Relaxed structures: Hg3ZnS4

One point defect at a time was put into Hg3ZnS4: S vacancy; Zn vacancy; S interstitial. The perfect cell has 32 atoms. Its lattice was held, and the atoms relaxed.

A neutral S vacancy in Hg3ZnS4 (P-43m), 32-atom cell, relaxed in r2SCAN:
{"group": "R3m", "cell": {"a": 16.366, "c": 10.022}, "sites": [["Hg", "9b", 0.0601, 0.1202, 0.1719], ["Hg", "9b", 0.1678, 0.0839, 0.8366], ["Hg", "18c", 0.0784, 0.4105, 0.1584], ["S", "9b", 0.0031, 0.5015, 0.2642], ["S", "9b", 0.0887, 0.1775, 0.9141], ["S", "9b", 0.1599, 0.08, 0.5772], ["S", "18c", 0.0969, 0.4236, 0.9041], ["Zn", "3a", 0, 0, 0.5606], ["Zn", "9b", 0.1673, 0.3347, 0.8357]]}

A neutral S vacancy in Hg3ZnS4 (P-43m), 32-atom cell, relaxed in PBEsol:
{"group": "R3m", "cell": {"a": 16.237, "c": 9.943}, "sites": [["Hg", "9b", 0.0603, 0.1207, 0.1711], ["Hg", "9b", 0.168, 0.084, 0.8365], ["Hg", "18c", 0.0786, 0.4104, 0.1587], ["S", "9b", 0.0032, 0.5016, 0.2636], ["S", "9b", 0.0885, 0.1769, 0.9143], ["S", "9b", 0.1608, 0.0804, 0.5779], ["S", "18c", 0.0968, 0.4239, 0.9042], ["Zn", "3a", 0, 0, 0.5601], ["Zn", "9b", 0.1673, 0.3346, 0.8357]]}

A neutral Zn vacancy in Hg3ZnS4 (P-43m), 32-atom cell, relaxed in r2SCAN:
{"group": "I-43m", "cell": {"a": 11.572}, "sites": [["Hg", "24g", 0.0102, 0.2472, 0.2472], ["S", "8c", 0.1134, 0.1134, 0.1134], ["S", "24g", 0.1171, 0.1171, 0.6189], ["Zn", "6b", 0, 0, 0.5]]}

A neutral Zn vacancy in Hg3ZnS4 (P-43m), 32-atom cell, relaxed in PBEsol:
{"group": "I-43m", "cell": {"a": 11.481}, "sites": [["Hg", "24g", 0.0096, 0.2469, 0.2469], ["S", "8c", 0.1124, 0.1124, 0.1124], ["S", "24g", 0.1176, 0.1176, 0.6192], ["Zn", "6b", 0, 0, 0.5]]}

A neutral S interstitial in Hg3ZnS4 (P-43m), 32-atom cell, relaxed in r2SCAN:
33
Lattice="5.7862 -5.7862 5.7862 5.7862 5.7862 5.7862 -5.7862 5.7862 5.7862" pbc="T T T"
Hg -0.029 2.792 2.938
S 0.935 -0.45 3.986
S 4.377 1.463 4.541
S -1.515 1.554 4.551
Zn -0.004 5.773 5.807
Zn -0.101 0.197 5.912
Hg 2.823 3.1 5.913
Zn 5.783 5.744 5.853
Hg -2.98 3.125 6.036
Hg 2.926 -2.847 6.114
S 4.431 -1.267 7.237
S 1.291 1.508 7.227
S 1.379 7.067 7.211
S 4.536 4.337 7.276
S -1.34 4.534 7.268
Hg -2.755 6.344 8.441
Hg 5.653 2.317 8.595
Hg 2.746 0.062 8.68
Hg 3.077 5.799 8.736
Hg 0.112 8.563 8.782
Hg -0.22 2.813 8.863
S 7.691 3.516 9.688
S 1.295 4.473 10.082
S 7.093 -1.338 10.195
S 1.325 10.229 10.249
S 10.139 1.238 10.345
S 4.276 1.307 10.352
Hg 2.939 3.241 11.479
Zn -0.056 5.728 11.472
S 1.309 1.585 12.732
S 1.423 6.977 12.771
S 4.547 4.425 12.984
Hg 2.924 5.748 14.467

A neutral S interstitial in Hg3ZnS4 (P-43m), 32-atom cell, relaxed in PBEsol:
33
Lattice="5.7405 -5.7405 5.7405 5.7405 5.7405 5.7405 -5.7405 5.7405 5.7405" pbc="T T T"
Hg -0.03 2.829 2.908
S 0.909 -0.427 3.94
S -1.466 1.533 4.509
S 4.365 1.456 4.507
Zn 0.011 5.725 5.774
Zn 5.748 5.709 5.818
Zn -0.084 0.186 5.889
Hg -2.96 3.045 5.942
Hg 2.813 3.021 5.861
Hg 2.895 -2.882 6.022
S 4.368 -1.281 7.164
S 1.305 1.477 7.194
S 4.467 4.336 7.22
S -1.351 4.482 7.189
S 1.351 7.025 7.182
Hg -2.711 6.256 8.397
Hg 5.573 2.388 8.483
Hg 2.76 0.04 8.643
Hg 8.628 -0.011 8.641
Hg 3.012 5.775 8.697
Hg 0.053 8.566 8.678
Hg -0.192 2.826 8.752
S 7.638 3.496 9.573
S 1.297 4.427 10.024
S 7.059 -1.334 10.134
S 10.089 1.254 10.247
S 1.314 10.146 10.175
S 4.28 1.301 10.256
Hg 2.907 3.136 11.395
Zn -0.052 5.672 11.401
S 1.308 1.562 12.67
S 1.403 6.919 12.696
S 4.466 4.404 12.879
